Relaxed structures: K3AuGe4

In K3AuGe4, a fraction x of the Ge atoms was replaced by Si. Every composition used one cell of 16 atoms with 8 of these sites, and the atoms and the lattice relaxed.

K6Au2Si3Ge5 (Pm), relaxed in PBEsol (VASP):
{"group": "Pm", "cell": {"a": 5.987, "b": 11.894, "c": 6.566, "beta": 90.1}, "sites": [["Au", "1a", 0.3197, 0, 0.499], ["Au", "1b", 0.6937, 0.5, 0.0116], ["Ge", "1a", 0.9438, 0, 0.2908], ["Ge", "1a", 0.9446, 0, 0.7066], ["Ge", "1b", 0.0566, 0.5, 0.7885], ["Ge", "2c", 0.3254, 0.3846, 0.006], ["K", "1a", 0.4278, 0, 0.9993], ["K", "1b", 0.5705, 0.5, 0.5071], ["K", "2c", 0.1643, 0.2644, 0.497], ["K", "2c", 0.8297, 0.2367, 0.9983], ["Si", "1b", 0.054, 0.5, 0.1967], ["Si", "2c", 0.6752, 0.1091, 0.4989]]}

K6Au2Si5Ge3 (Pm), relaxed in PBEsol (VASP):
{"group": "Pm", "cell": {"a": 5.937, "b": 11.927, "c": 6.542, "beta": 90.07}, "sites": [["Au", "1a", 0.6828, 0, 0.5115], ["Au", "1b", 0.3209, 0.5, 0.9994], ["Ge", "1a", 0.0559, 0, 0.289], ["Ge", "1b", 0.9459, 0.5, 0.7896], ["Ge", "1b", 0.9466, 0.5, 0.2088], ["K", "1a", 0.5686, 0, 0.0072], ["K", "1b", 0.4318, 0.5, 0.4996], ["K", "2c", 0.1678, 0.2358, 0.9965], ["K", "2c", 0.8308, 0.2628, 0.4986], ["Si", "1a", 0.0524, 0, 0.695], ["Si", "2c", 0.3216, 0.1082, 0.5056], ["Si", "2c", 0.6773, 0.3911, 0.9994]]}

K3AuSi3Ge (Pmn21), relaxed in PBEsol (VASP):
{"group": "Pmn2_1", "cell": {"a": 11.882, "b": 5.914, "c": 6.556}, "sites": [["Au", "2a", 0, 0.6845, 0.5109], ["Ge", "2a", 0, 0.0575, 0.2889], ["K", "2a", 0, 0.5701, 0.0067], ["K", "4b", 0.2352, 0.1666, 0.9947], ["Si", "2a", 0, 0.0538, 0.6941], ["Si", "4b", 0.1088, 0.3235, 0.505]]}

K3AuSi4 (Pmmn), relaxed in PBEsol (VASP):
{"group": "Pmmn", "origin": 2, "cell": {"a": 6.582, "b": 11.791, "c": 5.867}, "sites": [["Au", "2b", 0.25, 0.75, 0.6924], ["K", "2a", 0.25, 0.25, 0.426], ["K", "4e", 0.25, 0.0178, 0.8374], ["Si", "4e", 0.25, 0.6406, 0.3273], ["Si", "4f", 0.0551, 0.75, 0.0602]]}
